Relaxed structures: Cd2HgS2Te

Biaxial strain was applied to Cd2HgS2Te in the (010) plane. Positive strain is tensile. Indices refer to the conventional cell of the ordered crystal (Imm2). The atoms and the rest of the lattice relaxed, so that the only stress is the imposed one.

Cd2HgS2Te (Imm2), relaxed in LDA (CP2K):
{"group": "Imm2", "cell": {"a": 4.266, "b": 12.777, "c": 6.002}, "sites": [["Cd", "4d", 0, 0.3207, 0.9811], ["Hg", "2a", 0, 0, 0.0382], ["S", "4d", 0, 0.1705, 0.2528], ["Te", "2b", 0, 0.5, 0.2442]]}

Cd2HgS2Te (Imm2), -1.5% biaxial strain in the (010) plane, relaxed in HSE06 (our DFT code):
{"group": "Imm2", "cell": {"a": 4.269, "b": 13.164, "c": 6.0}, "sites": [["Cd", "4d", 0, 0.3203, 0.0156], ["Hg", "2a", 0, 0, 0.9617], ["S", "4d", 0, 0.17, 0.7492], ["Te", "2b", 0, 0.5, 0.7588]]}

Cd2HgS2Te (Imm2), -1.5% biaxial strain in the (010) plane, relaxed in PBEsol (our DFT code):
{"group": "Imm2", "cell": {"a": 4.225, "b": 13.055, "c": 5.939}, "sites": [["Cd", "4d", 0, 0.3201, 0.0158], ["Hg", "2a", 0, 0, 0.9593], ["S", "4d", 0, 0.1702, 0.7492], ["Te", "2b", 0, 0.5, 0.7608]]}

Cd2HgS2Te (Imm2), -1.5% biaxial strain in the (010) plane, relaxed in r2SCAN (our DFT code):
{"group": "Imm2", "cell": {"a": 4.27, "b": 13.181, "c": 5.985}, "sites": [["Cd", "4d", 0, 0.3201, 0.0161], ["Hg", "2a", 0, 0, 0.9601], ["S", "4d", 0, 0.1706, 0.7488], ["Te", "2b", 0, 0.5, 0.7601]]}

Cd2HgS2Te (Imm2), -1.5% biaxial strain in the (010) plane, relaxed in LDA (CP2K):
{"group": "Imm2", "cell": {"a": 4.202, "b": 12.974, "c": 5.912}, "sites": [["Cd", "4d", 0, 0.3207, 0.0157], ["Hg", "2a", 0, 0, 0.9578], ["S", "4d", 0, 0.17, 0.7503], ["Te", "2b", 0, 0.5, 0.7602]]}

Cd2HgS2Te (Imm2), +1.5% biaxial strain in the (010) plane, relaxed in HSE06 (our DFT code):
{"group": "Imm2", "cell": {"a": 4.399, "b": 12.805, "c": 6.182}, "sites": [["Cd", "4d", 0, 0.3201, 0.9791], ["Hg", "2a", 0, 0, 0.031], ["S", "4d", 0, 0.1708, 0.256], ["Te", "2b", 0, 0.5, 0.2488]]}

Cd2HgS2Te (Imm2), +1.5% biaxial strain in the (010) plane, relaxed in PBEsol (our DFT code):
{"group": "Imm2", "cell": {"a": 4.354, "b": 12.669, "c": 6.12}, "sites": [["Cd", "4d", 0, 0.32, 0.0217], ["Hg", "2a", 0, 0, 0.9674], ["S", "4d", 0, 0.1712, 0.7434], ["Te", "2b", 0, 0.5, 0.7525]]}

Cd2HgS2Te (Imm2), +1.5% biaxial strain in the (010) plane, relaxed in r2SCAN (our DFT code):
{"group": "Imm2", "cell": {"a": 4.4, "b": 12.8, "c": 6.167}, "sites": [["Cd", "4d", 0, 0.3197, 0.9782], ["Hg", "2a", 0, 0, 0.0317], ["S", "4d", 0, 0.1713, 0.2571], ["Te", "2b", 0, 0.5, 0.2477]]}

Cd2HgS2Te (Imm2), +1.5% biaxial strain in the (010) plane, relaxed in LDA (CP2K):
{"group": "Imm2", "cell": {"a": 4.33, "b": 12.593, "c": 6.092}, "sites": [["Cd", "4d", 0, 0.3207, 0.0217], ["Hg", "2a", 0, 0, 0.9655], ["S", "4d", 0, 0.171, 0.7446], ["Te", "2b", 0, 0.5, 0.752]]}

Cd2HgS2Te (Imm2), +3% biaxial strain in the (010) plane, relaxed in HSE06 (our DFT code):
{"group": "Imm2", "cell": {"a": 4.464, "b": 12.647, "c": 6.274}, "sites": [["Cd", "4d", 0, 0.3201, 0.0227], ["Hg", "2a", 0, 0, 0.972], ["S", "4d", 0, 0.171, 0.7423], ["Te", "2b", 0, 0.5, 0.748]]}

Cd2HgS2Te (Imm2), +3% biaxial strain in the (010) plane, relaxed in PBEsol (our DFT code):
{"group": "Imm2", "cell": {"a": 4.418, "b": 12.499, "c": 6.21}, "sites": [["Cd", "4d", 0, 0.32, 0.9762], ["Hg", "2a", 0, 0, 0.0293], ["S", "4d", 0, 0.1715, 0.2587], ["Te", "2b", 0, 0.5, 0.2509]]}

Cd2HgS2Te (Imm2), +3% biaxial strain in the (010) plane, relaxed in r2SCAN (our DFT code):
{"group": "Imm2", "cell": {"a": 4.466, "b": 12.631, "c": 6.258}, "sites": [["Cd", "4d", 0, 0.3196, 0.0238], ["Hg", "2a", 0, 0, 0.9718], ["S", "4d", 0, 0.1716, 0.7407], ["Te", "2b", 0, 0.5, 0.7491]]}

Cd2HgS2Te (Imm2), +3% biaxial strain in the (010) plane, relaxed in LDA (CP2K):
{"group": "Imm2", "cell": {"a": 4.394, "b": 12.422, "c": 6.182}, "sites": [["Cd", "4d", 0, 0.3207, 0.0239], ["Hg", "2a", 0, 0, 0.969], ["S", "4d", 0, 0.1713, 0.7423], ["Te", "2b", 0, 0.5, 0.7486]]}

Cd2HgS2Te (Imm2), +3% biaxial strain in the (010) plane, other dimensions held, relaxed in HSE06 (our DFT code):
{"group": "Imm2", "cell": {"a": 4.464, "b": 12.977, "c": 6.274}, "sites": [["Cd", "4d", 0, 0.3202, 0.0198], ["Hg", "2a", 0, 0, 0.9703], ["S", "4d", 0, 0.1706, 0.7448], ["Te", "2b", 0, 0.5, 0.7503]]}

Cd2HgS2Te (Imm2), +3% biaxial strain in the (010) plane, other dimensions held, relaxed in PBEsol (our DFT code):
{"group": "Imm2", "cell": {"a": 4.418, "b": 12.855, "c": 6.21}, "sites": [["Cd", "4d", 0, 0.3202, 0.9794], ["Hg", "2a", 0, 0, 0.0317], ["S", "4d", 0, 0.171, 0.2556], ["Te", "2b", 0, 0.5, 0.2483]]}

Cd2HgS2Te (Imm2), +3% biaxial strain in the (010) plane, other dimensions held, relaxed in r2SCAN (our DFT code):
{"group": "Imm2", "cell": {"a": 4.466, "b": 12.984, "c": 6.258}, "sites": [["Cd", "4d", 0, 0.3198, 0.0207], ["Hg", "2a", 0, 0, 0.9697], ["S", "4d", 0, 0.1712, 0.7436], ["Te", "2b", 0, 0.5, 0.7517]]}

Cd2HgS2Te (Imm2), +3% biaxial strain in the (010) plane, other dimensions held, relaxed in LDA (CP2K):
{"group": "Imm2", "cell": {"a": 4.394, "b": 12.777, "c": 6.182}, "sites": [["Cd", "4d", 0, 0.3209, 0.0207], ["Hg", "2a", 0, 0, 0.9665], ["S", "4d", 0, 0.1707, 0.7455], ["Te", "2b", 0, 0.5, 0.7511]]}
